Relaxed structures: InGaNAs

Superlattices of InGaNAs and AlGaNAs were built with (11-20) interfaces. Each has n planes of In and then n of Al, and n was varied. Indices refer to the conventional cell of the ordered crystal (P3m1). Each stands free: its atoms and lattice relaxed, so the two kinds of layer share one in-plane lattice. The two pure crystals are given unstrained, in the same structure.

AlGaNAs (P3m1), relaxed in PBE (VASP):
{"group": "P3m1", "cell": {"a": 3.558, "c": 6.052}, "sites": [["Al", "1a", 0, 0, 0.5491], ["As", "1a", 0, 0, 0.1353], ["Ga", "1b", "1/3", "2/3", 0.9475], ["N", "1b", "1/3", "2/3", 0.6181]]}
